Computed properties of PtNi6Cu (P4/mmm)

PtNi6Cu was modelled from RuNi6Cu (P4/mmm) by replacing Ru by Pt.

r2SCAN: meta-GGA DFT (our DFT code), gave the structure
HSE06: hybrid DFT (our DFT code), relaxed for itself
PBEsol: plane-wave DFT (our DFT code), relaxed for itself
MACE-MPA-0: machine-learned potential, relaxed for itself

Computing times, on virtual CPUs of a shared AMD EPYC server
Method | k-points | One run
r2SCAN (our DFT code) | 11×11×6 | 1.9 min on 1 CPU
PBEsol (our DFT code) | 11×11×6 | 70 s on 1 CPU
OFR2 (VASP) | 11×11×6 | not given
r2SCAN+rVV10 (our DFT code) | 11×11×6 | 66 s on 1 CPU
HSE06 (our DFT code) | 9×9×5 | 48 s on 12 CPUs
HSE12 (our DFT code) | 9×9×5 | 53 s on 16 CPUs
MACE-MPA-0 | n/a | under 1 s on 1 CPU
PBEsol+DMFT (w2dynamics) | 12×12×6 | not given
One run is the wall time to compute the 8-atom cell from scratch, at fixed geometry with those k-points, plus any analysis of its bands, orbitals and charges, which differs between methods. DMFT's k-points and times are for primitive cells, which can have fewer atoms, and one run covers its bands and all the iterations of its loop.

r2SCAN tends to overstate a metal's moments. HSE06 tends to make a metal's bands too wide and its moments too large, so a GGA is often nearer to measurement. The density of states is a broadened average over interpolated bands, and can be 20% or more from the value at the Fermi level itself. Bulk PtNi6Cu was computed with parallel spins. At its relaxed geometry under PBEsol, one antiparallel start ends about 20 meV per magnetic atom higher, and no other order was tried. That test may not hold for r2SCAN, which finds much larger moments.

The crystal is tetragonal (P4/mmm). Its primitive cell in extended XYZ format, in Å:
8
Lattice="3.5816 0 0 0 3.5816 0 0 0 7.0506" pbc="T T T"
Ni 0 0 0
Ni 0 0 3.525
Ni 0 1.791 1.817
Ni 0 1.791 5.234
Ni 1.791 0 1.817
Ni 1.791 0 5.234
Cu 1.791 1.791 3.525
Pt 1.791 1.791 0

Property | r2SCAN | HSE06 | PBEsol | MACE-MPA-0
Formation energy (eV/atom) | −0.018 | −0.118 | −0.014 | −0.014
Spin moment per atom (μB) | 0.59 | 0.73 | 0.46 | n/a
Volume per atom (Å³) | 11.31 | 12.10 | 11.12 | 11.70
Bulk modulus (GPa) | 213 | n/a | 227 | 197
Density of states at E_F (states/eV per atom) | 0.95 | 0.30 | 1.38 | n/a
Shear modulus (GPa) | 97 | n/a | 98 | 89
Debye temperature from elasticity (K) | 435 | n/a | 438 | 420

It has no band gap in r2SCAN, and the states at the Fermi level are mainly Ni d. It has none in HSE06 or HSE12 either. Dynamical mean-field theory (PBEsol+DMFT in w2dynamics; U = 8.5 eV and J = 0.93 eV on Ni d) describes the paramagnet at 600 K. Such results depend on U and J. The paramagnet is a Fermi liquid. It has a mass enhancement of 2.2 and no large unscreened d moment.

At 0 K, PBEsol finds no imaginary vibration at the zone centre.